Trigonal InB5PSb5 from first principles

InB5PSb5 was modelled from InGa5PSb5 (P3m1; itself made from GaSb by substitution) by replacing Ga by B.

VASP relaxed the cell in r2SCAN, with PBE PAW potentials (B, P, In_d, Sb), a 520 eV cutoff, Gaussian smearing of 0.1 eV. A copy was also relaxed with PBEsol (VASP) and the machine-learned potential PET-OMat-S.

Computing times, on virtual CPUs of a shared AMD EPYC server
Method | k-points | One run
r2SCAN (VASP) | 10×10×2 | 6.5 min on 2 CPUs
PBEsol (VASP) | 10×10×2 | 3.9 min on 1 CPU
HSE06 (VASP) | 6×6×1 | 7.2 min on 16 CPUs
PET-OMat-S | n/a | under 1 s on 1 CPU
One run is the wall time to compute the 12-atom cell from scratch, at fixed geometry with those k-points, plus any analysis of its bands, orbitals and charges, which differs between methods.

An atom moved by 1.2 Å as the cell relaxed, so its bonds may not be those that it was built with. A machine-learned potential finds that this structure, once disturbed, distorts and gains at least 14 meV per atom. The formation energy's elemental references include orthorhombic P. The density of states is a broadened average over interpolated bands, and can be 20% or more from the value at the Fermi level itself.

data_InB5PSb5
_symmetry_space_group_name_H-M 'P3m1'
_symmetry_Int_Tables_number 156
_cell_length_a 3.565
_cell_length_b 3.565
_cell_length_c 21.624
_cell_angle_alpha 90
_cell_angle_beta 90
_cell_angle_gamma 120
loop_
_atom_site_label
_atom_site_fract_x
_atom_site_fract_y
_atom_site_fract_z
P1 0 0 0.3992
B1 0.3333 0.6667 0.2265
B2 0.6667 0.3333 0.3713
B3 0 0 0.4887
B4 0.3333 0.6667 0.6318
B5 0.6667 0.3333 0.7742
In1 0 0 0.957
Sb1 0.3333 0.6667 0.1228
Sb2 0.6667 0.3333 0.2649
Sb3 0.3333 0.6667 0.5278
Sb4 0.6667 0.3333 0.6706
Sb5 0 0 0.8153

Property | r2SCAN | PBEsol | PET-OMat-S
Formation energy (eV/atom) | 0.284 | 0.323 | 0.324
Volume per atom (Å³) | 19.84 | 19.11 | 19.80
Density of states within 0.4 eV of E_F (states/eV per atom) | 0.20 | 0.24 | n/a

It has no band gap in r2SCAN, and the states at the Fermi level are mainly Sb p and B p.

At 0 K, r2SCAN finds almost no stiffness against one strain. In r2SCAN it is unstable against its elements.